Relaxed structures: Ti2V2Si3Ge

In Ti2V2Si3Ge, every Ge atom was replaced by Ni, Pd, Sn or Hf. Each began in the structure of Ti2V2Si3Ge, and the atoms and the lattice relaxed within its symmetry.

Ti2V2Si3Ge (Pm), relaxed in PBE (VASP):
{"group": "Pm", "cell": {"a": 4.933, "b": 3.666, "c": 6.378, "beta": 91.37}, "sites": [["Ge", "1b", 0.0373, 0.5, 0.7931], ["Si", "1a", 0.3639, 0, 0.7067], ["Si", "1a", 0.5565, 0, 0.2029], ["Si", "1b", 0.842, 0.5, 0.2967], ["Ti", "1a", 0.0698, 0, 0.0811], ["Ti", "1b", 0.3314, 0.5, 0.4228], ["V", "1a", 0.8324, 0, 0.5606], ["V", "1b", 0.5606, 0.5, 0.936]]}

Ti2V2Si3Sn (Pm), held on the lattice of Ti2V2Si3Ge, relaxed in PBE (VASP):
{"group": "Pm", "cell": {"a": 4.933, "b": 3.666, "c": 6.378, "beta": 91.37}, "sites": [["Si", "1a", 0.3844, 0, 0.7033], ["Si", "1a", 0.5597, 0, 0.2045], ["Si", "1b", 0.8408, 0.5, 0.2928], ["Sn", "1b", 0.0249, 0.5, 0.7933], ["Ti", "1a", 0.0767, 0, 0.0997], ["Ti", "1b", 0.3325, 0.5, 0.4174], ["V", "1a", 0.8293, 0, 0.5403], ["V", "1b", 0.5456, 0.5, 0.9486]]}
